Relaxed structures: BaMnO3

Hydrostatic pressure was applied to BaMnO3. The atoms and the lattice relaxed at each pressure.

BaMnO3 (P63/mmc), at 1.5 GPa, spin-polarized, not the ground state, relaxed in PBEsol (VASP):
{"group": "P6_3/mmc", "cell": {"a": 5.638, "c": 4.834}, "sites": [["Ba", "2d", "1/3", "2/3", 0.75], ["Mn", "2a", 0, 0, 0], ["O", "6h", 0.1499, 0.2998, 0.25]]}

BaMnO3 (P63/mmc), at 3 GPa, spin-polarized, not the ground state, relaxed in PBEsol (VASP):
{"group": "P6_3/mmc", "cell": {"a": 5.607, "c": 4.814}, "sites": [["Ba", "2d", "1/3", "2/3", 0.75], ["Mn", "2a", 0, 0, 0], ["O", "6h", 0.1507, 0.3014, 0.25]]}

BaMnO3 (P63/mmc), at 4.5 GPa, spin-polarized, not the ground state, relaxed in PBEsol (VASP):
{"group": "P6_3/mmc", "cell": {"a": 5.579, "c": 4.794}, "sites": [["Ba", "2d", "1/3", "2/3", 0.75], ["Mn", "2a", 0, 0, 0], ["O", "6h", 0.1515, 0.303, 0.25]]}
